Relaxed structures: Y3Cu7Zn2

In Y3Cu7Zn2, one Y atom in 9 (16-fold site) was replaced by Sc, Zr or Ta. All runs used one cell of 36 atoms, in which the atoms and the lattice relaxed.

Y3Cu7Zn2 (C2/m), relaxed in r2SCAN:
{"group": "C2/m", "cell": {"a": 8.975, "b": 5.176, "c": 8.78, "beta": 109.95}, "sites": [["Cu", "2d", 0, 0.5, 0.5], ["Cu", "4i", 0.082, 0.5, 0.2474], ["Cu", "8j", 0.1675, 0.2508, 0.7526], ["Y", "2a", 0, 0, 0], ["Y", "4i", 0.1416, 0, 0.4249], ["Zn", "4i", 0.1677, 0.5, 0.003]]}

Y3Cu7Zn2 (C2/m), relaxed in PBEsol:
{"group": "C2/m", "cell": {"a": 8.898, "b": 5.133, "c": 8.717, "beta": 109.91}, "sites": [["Cu", "2d", 0, 0.5, 0.5], ["Cu", "4i", 0.0824, 0.5, 0.2481], ["Cu", "8j", 0.1673, 0.2505, 0.7519], ["Y", "2a", 0, 0, 0], ["Y", "4i", 0.1415, 0, 0.4248], ["Zn", "4i", 0.1676, 0.5, 0.0027]]}

Sc substituting for Y (16-fold site) in Y3Cu7Zn2 (C2/m), 1 in 9, relaxed in r2SCAN:
36
Lattice="-2.5847 -1.4923 -8.2231 0.0031 8.9399 0.0015 7.7469 4.4726 0.003" pbc="T T T"
Zn 0.011 0.006 -8.204
Y -0.011 2.984 -8.201
Zn 2.581 4.454 -8.204
Y 2.582 7.438 -8.2
Zn 5.151 8.948 -8.203
Y 5.172 2.986 -8.15
Cu -1.312 0.712 -6.173
Cu 1.295 0.748 -6.181
Cu 2.623 2.976 -6.17
Cu 1.288 5.217 -6.186
Cu 3.895 5.181 -6.173
Cu -1.31 5.25 -6.175
Cu -0.036 7.447 -6.172
Cu 5.165 7.447 -6.184
Cu 3.892 9.723 -6.168
Y 0.003 2.977 -4.719
Sc 5.16 2.979 -4.733
Y 2.583 7.454 -4.717
Cu 2.599 1.5 -4.114
Cu 5.165 5.94 -4.117
Cu -0.017 5.97 -4.119
Y -0.043 -0.025 -3.506
Y 2.621 4.45 -3.512
Y 5.167 8.985 -3.511
Cu 3.883 2.242 -2.057
Cu 5.16 4.461 -2.056
Cu 6.446 11.178 -2.055
Cu 1.296 2.23 -2.039
Cu 0.002 4.475 -2.041
Cu 1.289 6.699 -2.039
Cu 3.88 6.704 -2.039
Cu 6.449 6.707 -2.038
Cu 2.583 8.947 -2.037
Zn 0.001 2.98 -0.028
Zn 5.164 2.981 -0.025
Zn 2.585 7.451 -0.027

Sc substituting for Y (16-fold site) in Y3Cu7Zn2 (C2/m), 1 in 9, relaxed in PBEsol:
36
Lattice="-2.5619 -1.4791 -8.1679 0.0021 8.8658 0.0009 7.6812 4.4347 0.0019" pbc="T T T"
Y -0.01 2.959 -8.15
Zn 2.56 4.418 -8.151
Zn 5.108 8.873 -8.15
Zn 0.011 0.006 -8.15
Y 5.128 2.961 -8.098
Y 2.56 7.378 -8.149
Cu -1.299 0.707 -6.127
Cu 1.283 0.741 -6.135
Cu 2.599 2.953 -6.124
Cu 3.86 5.138 -6.127
Cu -1.299 5.205 -6.128
Cu 1.279 5.173 -6.14
Cu -0.035 7.388 -6.126
Cu 5.121 7.387 -6.139
Cu 3.859 9.64 -6.123
Y 0.002 2.953 -4.689
Sc 5.118 2.955 -4.702
Y 2.561 7.391 -4.689
Cu 2.576 1.487 -4.086
Cu -0.016 5.921 -4.09
Cu 5.121 5.891 -4.089
Y -0.039 -0.023 -3.481
Y 2.597 4.413 -3.489
Y 5.123 8.908 -3.488
Cu 1.284 2.214 -2.031
Cu 3.85 2.223 -2.048
Cu 0.001 4.437 -2.033
Cu 5.117 4.423 -2.048
Cu 1.279 6.644 -2.032
Cu 3.845 6.649 -2.032
Cu 6.396 6.652 -2.031
Cu 2.561 8.871 -2.03
Cu 6.391 11.085 -2.047
Zn 0.001 2.955 -0.026
Zn 5.12 2.956 -0.024
Zn 2.561 7.389 -0.025

Zr substituting for Y (16-fold site) in Y3Cu7Zn2 (C2/m), 1 in 9, relaxed in r2SCAN:
36
Lattice="-2.5836 -1.4917 -8.2151 0.0001 8.9467 0.0006 7.7481 4.4734 0.0012" pbc="T T T"
Zn 0.02 0.011 -8.199
Y -0.012 2.986 -8.19
Zn 2.577 4.458 -8.2
Y 2.58 7.443 -8.19
Zn 5.149 8.949 -8.2
Y 5.177 2.989 -8.147
Cu -1.315 0.702 -6.169
Cu 1.303 0.752 -6.175
Cu 2.634 2.981 -6.164
Cu 1.285 5.222 -6.182
Cu 3.898 5.17 -6.167
Cu -1.321 5.264 -6.167
Cu 5.165 7.449 -6.181
Cu -0.049 7.457 -6.168
Cu 3.898 9.738 -6.163
Y 0.004 2.98 -4.724
Zr 5.159 2.979 -4.713
Y 2.582 7.46 -4.723
Cu 2.609 1.507 -4.111
Cu 5.166 5.932 -4.118
Cu -0.028 5.981 -4.118
Y -0.038 -0.022 -3.501
Y 2.616 4.458 -3.5
Y 5.168 8.983 -3.499
Cu 3.885 2.243 -2.066
Cu 5.163 4.463 -2.061
Cu 6.446 11.187 -2.06
Cu 1.293 2.229 -2.036
Cu 0.005 4.479 -2.041
Cu 1.288 6.702 -2.038
Cu 3.881 6.712 -2.041
Cu 6.449 6.711 -2.037
Cu 2.577 8.952 -2.035
Zn -0.003 2.986 -0.026
Zn 5.163 2.981 -0.031
Zn 2.585 7.451 -0.026

Zr substituting for Y (16-fold site) in Y3Cu7Zn2 (C2/m), 1 in 9, relaxed in PBEsol:
36
Lattice="-2.5611 -1.4787 -8.1611 -0.0002 8.8712 0.0002 7.6824 4.4354 0.0004" pbc="T T T"
Zn 0.018 0.01 -8.147
Y -0.011 2.961 -8.138
Y 5.133 2.963 -8.093
Zn 2.557 4.421 -8.148
Y 2.558 7.381 -8.138
Zn 5.107 8.875 -8.148
Cu -1.301 0.699 -6.123
Cu 1.288 0.743 -6.129
Cu 2.609 2.956 -6.119
Cu 3.864 5.129 -6.122
Cu -1.309 5.218 -6.122
Cu 1.277 5.175 -6.137
Cu -0.045 7.395 -6.123
Cu 5.12 7.39 -6.137
Cu 3.864 9.653 -6.118
Y 0.001 2.957 -4.695
Zr 5.12 2.956 -4.685
Y 2.561 7.394 -4.694
Cu 2.584 1.492 -4.084
Cu -0.026 5.93 -4.091
Cu 5.123 5.884 -4.091
Y -0.033 -0.019 -3.476
Y 2.593 4.417 -3.477
Y 5.122 8.909 -3.476
Cu 3.852 2.224 -2.055
Cu 5.12 4.425 -2.051
Cu 6.392 11.093 -2.051
Cu 1.281 2.212 -2.029
Cu 0.004 4.439 -2.034
Cu 1.28 6.645 -2.031
Cu 3.846 6.655 -2.034
Cu 6.395 6.657 -2.031
Cu 2.556 8.874 -2.028
Zn -0.003 2.96 -0.024
Zn 5.119 2.956 -0.028
Zn 2.562 7.389 -0.024

Ta substituting for Y (16-fold site) in Y3Cu7Zn2 (C2/m), 1 in 9, relaxed in r2SCAN:
36
Lattice="-2.5789 -1.4889 -8.1899 -0.0006 8.9228 0.0021 7.7265 4.4609 0.0042" pbc="T T T"
Zn 0.027 0.016 -8.18
Zn 2.563 4.435 -8.179
Zn 5.122 8.925 -8.177
Y -0.024 2.981 -8.141
Y 5.165 2.982 -8.071
Y 2.569 7.412 -8.139
Cu 1.283 5.204 -6.156
Cu 5.148 7.431 -6.154
Cu -1.329 0.671 -6.138
Cu 1.297 0.749 -6.147
Cu 2.66 2.97 -6.129
Cu 3.903 5.124 -6.133
Cu -1.338 5.281 -6.135
Cu -0.084 7.437 -6.136
Cu 3.902 9.741 -6.127
Y 0.006 2.967 -4.705
Ta 5.141 2.968 -4.745
Y 2.572 7.444 -4.703
Cu 2.621 1.513 -4.099
Cu 5.151 5.895 -4.109
Cu -0.046 5.975 -4.111
Y -0.074 -0.043 -3.497
Y 2.641 4.429 -3.492
Y 5.156 8.995 -3.49
Cu 3.885 2.243 -2.077
Cu 5.146 4.438 -2.07
Cu 6.416 11.16 -2.068
Cu 1.289 2.22 -2.032
Cu 0.008 4.468 -2.04
Cu 1.284 6.68 -2.034
Cu 3.873 6.696 -2.038
Cu 6.427 6.695 -2.032
Cu 2.567 8.929 -2.03
Zn -0.003 2.98 -0.027
Zn 5.144 2.97 -0.032
Zn 2.579 7.43 -0.024

Ta substituting for Y (16-fold site) in Y3Cu7Zn2 (C2/m), 1 in 9, relaxed in PBEsol:
36
Lattice="-2.5564 -1.4759 -8.1374 0.0003 8.8491 0.0011 7.664 4.4248 0.0021" pbc="T T T"
Zn 0.024 0.014 -8.127
Y -0.021 2.957 -8.097
Zn 2.546 4.401 -8.128
Y 2.551 7.353 -8.096
Zn 5.084 8.853 -8.127
Y 5.123 2.958 -8.019
Cu -1.313 0.672 -6.095
Cu 1.284 0.741 -6.104
Cu 2.633 2.947 -6.088
Cu 3.87 5.09 -6.092
Cu -1.321 5.231 -6.094
Cu 1.276 5.16 -6.113
Cu -0.075 7.376 -6.094
Cu 5.107 7.374 -6.112
Cu 3.869 9.656 -6.087
Y 0.004 2.945 -4.677
Ta 5.108 2.949 -4.717
Y 2.553 7.38 -4.676
Cu 2.592 1.496 -4.074
Cu -0.039 5.924 -4.083
Cu 5.111 5.854 -4.082
Y -0.068 -0.04 -3.472
Y 2.622 4.388 -3.474
Y 5.112 8.926 -3.473
Cu 3.851 2.223 -2.063
Cu 5.105 4.403 -2.059
Cu 6.366 11.069 -2.058
Cu 1.278 2.205 -2.025
Cu 0.008 4.429 -2.033
Cu 1.278 6.625 -2.028
Cu 3.84 6.642 -2.032
Cu 6.377 6.643 -2.027
Cu 2.548 8.853 -2.024
Zn 5.103 2.946 -0.029
Zn -0.002 2.955 -0.024
Zn 2.558 7.37 -0.023
